Relaxed structures: ScInGa2O6

The amount of Zn in ScInGa2O6 was varied, by putting it in place of one Ga atom (site 2 of 2) in cells of 40 and 20 atoms. In each cell the atoms and the lattice relaxed.

Zn substituting for Ga (site 2 of 2) in ScInGa2O6 (R3), 12.5% Zn, spin-polarized, relaxed in PBEsol (Quantum ESPRESSO):
{"group": "R3", "cell": {"a": 10.431, "c": 13.935}, "sites": [["Ga", "3a", 0, 0, 0.6452], ["Ga", "9b", 0.1667, 0.3334, 0.1881], ["Ga", "9b", 0.1673, 0.8325, 0.9783], ["In", "3a", 0, 0, 0.1407], ["In", "9b", 0.1672, 0.3347, 0.4741], ["O", "9b", 0.0013, 0.6603, 0.2514], ["O", "9b", 0.0031, 0.1602, 0.2523], ["O", "9b", 0.0054, 0.8589, 0.7464], ["O", "9b", 0.0058, 0.1745, 0.5847], ["O", "9b", 0.0068, 0.3618, 0.7516], ["O", "9b", 0.0207, 0.8262, 0.0837], ["O", "9b", 0.1617, 0.4877, 0.5858], ["O", "9b", 0.173, 0.6941, 0.0838], ["Sc", "3a", 0, 0, 0.3549], ["Sc", "9b", 0.1659, 0.3347, 0.6872], ["Zn", "3a", 0, 0, 0.8572]]}

Zn substituting for Ga (site 2 of 2) in ScInGa2O6 (R3), 25% Zn, spin-polarized, relaxed in PBEsol (Quantum ESPRESSO):
20
Lattice="-5.2198 0 0 2.6099 -4.5205 0 2.6099 -1.5068 9.3302" pbc="T T T"
Ga -2.61 -1.507 0.301
O 0.78 -4.443 1.126
O -1.628 -2.975 1.126
O 0.848 -1.624 1.126
Zn 2.61 -4.52 1.996
In 0 -3.014 2.673
O -1.104 -4.56 3.549
O 1.892 -3.197 3.549
O -0.787 -1.284 3.549
Sc -2.61 -1.507 4.392
Ga 2.61 -4.52 4.952
O 0.821 -4.576 5.819
O -1.763 -2.944 5.819
O 0.942 -1.521 5.819
Ga 0 -3.014 6.695
In -2.61 -1.507 7.36
O -0.79 -4.27 8.146
O 1.483 -3.07 8.146
O -0.693 -1.701 8.146
Sc 2.61 -4.52 9.015
